Ca4Cu8GaGeAs6 (I-42m)

This crystal was modelled from Ca2Cu4GeAs3 (P-4m2) by replacing 50% of the Ge by Si in an ordered pattern, then replacing Si by Ga.

Structure relaxed by r2SCAN in our DFT code. Relaxed separately: the hybrid HSE06 (our DFT code) and PBEsol (our DFT code).

Computing times, on virtual CPUs of a shared AMD EPYC server
Method | k-points | One run
r2SCAN (our DFT code) | 6×6×6 | 2.5 min on 2 CPUs
r2SCAN (VASP) | 6×6×6 | not given
PBEsol (our DFT code) | 6×6×6 | 3.5 min on 1 CPU
r2SCAN+SOC (our DFT code) | 6×6×6 | 3.3 min on 6 CPUs
HSE06 (our DFT code) | 6×6×6 | 97 s on 16 CPUs
HSE03 (our DFT code) | 6×6×6 | 2 min on 16 CPUs
One run is the wall time to compute the 20-atom cell from scratch, at fixed geometry with those k-points, plus any analysis of its bands, orbitals and charges, which differs between methods.

HSE06 tends to make a metal's bands too wide and its moments too large, so a GGA is often nearer to measurement. The density of states is a broadened average over interpolated bands, and can be 20% or more from the value at the Fermi level itself.

The crystal is tetragonal (I-42m). Its primitive cell in POSCAR format:
Ca4Cu8GaGeAs6
1.0
-4.0953 4.0953 0
-4.0953 -4.0953 0
4.0953 0 10.361
Ca Cu Ga Ge As
4 8 1 1 6
Direct
0.3704 0.8704 0.2407
0.8704 0.3704 0.2407
0.1296 0.1296 0.7593
0.6296 0.6296 0.7593
0 0 0
0.5 0.5 0
0.0001 0.5001 0.0003
0.4999 0.9999 0.9997
0.5688 0.0688 0.6361
0.0673 0.5673 0.6361
0.9312 0.9327 0.3639
0.4327 0.4312 0.3639
0.25 0.75 0.5
0.75 0.25 0.5
0.25 0.25 0.5
0.75 0.75 0.5
0.6824 0.1824 0.8647
0.1823 0.6823 0.8647
0.8176 0.8177 0.1353
0.3177 0.3176 0.1353

Property | Method and value
Formation energy (eV/atom) | r2SCAN gives −0.570, HSE06 gives −0.569, PBEsol gives −0.525
Volume per atom (Å³) | r2SCAN gives 17.38, HSE06 gives 17.71, PBEsol gives 16.99
Density of states within 0.4 eV of E_F (states/eV per atom) | r2SCAN gives 0.30, HSE06 gives 0.25, PBEsol gives 0.30

It has no band gap in r2SCAN, and the states at the Fermi level are mainly As p and Cu d. It has none in HSE06 or HSE03 either. With 7×7×7 k-points in place of 6×6×6, r2SCAN gives a density of states within 0.4 eV of E_F of 0.27 states/eV per atom.

At 0 K, the machine-learned potential PET-OMAD-S finds no imaginary vibration in a supercell of 80 atoms.